Relaxed structures: ZnTe

In ZnTe, a fraction x of the Te atoms was replaced by O. Every composition used one cell of 8 atoms with 4 of these sites, and the atoms and the lattice relaxed.

Zn4Te3O (P-43m), relaxed in PBEsol (VASP):
{"group": "P-43m", "cell": {"a": 5.692}, "sites": [["O", "1b", 0.5, 0.5, 0.5], ["Te", "3d", 0, 0, 0.5], ["Zn", "4e", 0.2901, 0.2901, 0.2901]]}

Zn4TeO3 (P-43m), relaxed in PBEsol (VASP):
{"group": "P-43m", "cell": {"a": 4.936}, "sites": [["O", "3c", 0, 0.5, 0.5], ["Te", "1a", 0, 0, 0], ["Zn", "4e", 0.2878, 0.2878, 0.7122]]}
